LuFeAl (Amm2)

The starting structure is Materials Project mp-1222488.

Method
VASP relaxed the atoms and the lattice in PBE, with PBE PAW potentials (Al, Fe_pv, Lu_3), a 520 eV cutoff, Gaussian smearing of 0.1 eV and 3×6×6 k-points along the computed cell's own vectors. The spins are collinear and spin–orbit coupling is left out, so no moment has an orbital part. An atom's moment is the part within a sphere round it, so the atoms' moments needn't add up to the cell's. In a test, such moments on V to Ni lay typically 0.2 to 0.4 μB from measured ordered moments. In a test, a search of spin orders like the one below ended with antiparallel spins for three in four known antiferromagnets, and with parallel ones for seven in eight ferromagnets.

Computing times, on virtual CPUs of a shared server
Method | k-points | Work | Runs | Total CPU time
PBE (VASP) | 3×6×6 | 1 cell of 12 atoms, relaxed | 6 | 11 h
A total includes any relaxation, mostly from another method's geometry, and further runs for band edges, spin states, other properties or references, whose cells and meshes can differ.

The PBE formation energy is against the pure elements, each relaxed by the same method, and has no fitted corrections. In a test on known compounds, such values lay typically 0.05 eV per atom from measured enthalpies, and over 0.18 in one case of ten. It doesn't show whether the crystal is stable against other compounds.

Structure
The crystal is orthorhombic, Amm2 (No. 38), with a = 8.571 Å, b = 5.316 Å, c = 9.081 Å. These and the sites are of the conventional cell, and the computed one has 12 atoms.

Element | Site | Position | Spin moment in PBE (μB)
Al | 4c | 0.2333, 0, 0.9945 | −0.03
Al | 4e | 1/2, 0.2530, 0.0879 | −0.01
Fe | 2b | 1/2, 0, 0.8337 | 1.93
Fe | 4d | 0, 0.2298, 0.4113 | 1.79
Fe | 2a | 0, 0, 0.1739 | 1.94
Lu | 4c | 0.3030, 0, 0.3334 | −0.17
Lu | 4c | 0.1757, 0, 0.6691 | −0.28

Results
Net spin moment of the 12-atom cell: PBE gives 6.12 μB
Formation energy: PBE gives −0.347 eV/atom
Volume: PBE gives 17.24 Å³ per atom

In PBE the state given has parallel spins, and no gap or one of under 0.1 eV. Its spins started with sizes of 3 μB on Fe. The crystal was first relaxed from a start with parallel spins, and two other patterns of signs were then tried at that geometry. The first state is the one given. The nearest other had antiparallel spins that cancel, and lay 9 meV per atom of Fe above it. So small a difference leaves the true order open. The relaxation kept the symmetry of the atoms and their starting spins. Any distortions of under 0.02 Å were then averaged out.